Crystal record: Mo2VN (P63/mmc)

Mo2VN was modelled from Mo2CrN (P63/mmc; itself made from Ti2AlN by substitution) by replacing Cr by V.

How was it computed?
PBEsol: plane-wave DFT (Quantum ESPRESSO), gave the structure
SevenNet-0: machine-learned potential, relaxed for itself

Computing times, on virtual CPUs of a shared Intel Xeon server
Method | k-points | One run
PBEsol (Quantum ESPRESSO) | 14×14×3 | 1.9 min on 4 CPUs
r2SCAN (VASP) | 14×14×3 | not given
SevenNet-0 | n/a | under 1 s on 1 CPU
One run is the wall time to compute the 8-atom cell from scratch, at fixed geometry with those k-points, plus any analysis of its bands, orbitals and charges, which differs between methods.

A machine-learned potential finds that this structure, once disturbed, distorts and gains at least 198 meV per atom. The density of states is a broadened average over interpolated bands, and can be 20% or more from the value at the Fermi level itself.

Where are the atoms?
data_Mo2VN
_symmetry_space_group_name_H-M 'P63/mmc'
_symmetry_Int_Tables_number 194
_cell_length_a 2.947
_cell_length_b 2.947
_cell_length_c 13.439
_cell_angle_alpha 90
_cell_angle_beta 90
_cell_angle_gamma 120
loop_
_atom_site_label
_atom_site_fract_x
_atom_site_fract_y
_atom_site_fract_z
N1 0 0 0
V1 0.6667 0.3333 0.25
Mo1 0.3333 0.6667 0.0896

What is known of its stability?
At 0 K, SevenNet-0 finds it unstable, with imaginary vibration in a supercell of 32 atoms (down to 41i cm⁻¹).

What does the calculation predict?
Property | PBEsol | SevenNet-0
Formation energy (eV/atom) | −0.090 | −0.186
Volume per atom (Å³) | 12.63 | 12.47
Bulk modulus (GPa) | n/a | 317
Density of states at E_F (states/eV per atom) | 0.78 | n/a

It has no band gap in PBEsol, and the states at the Fermi level are mainly V d and Mo d.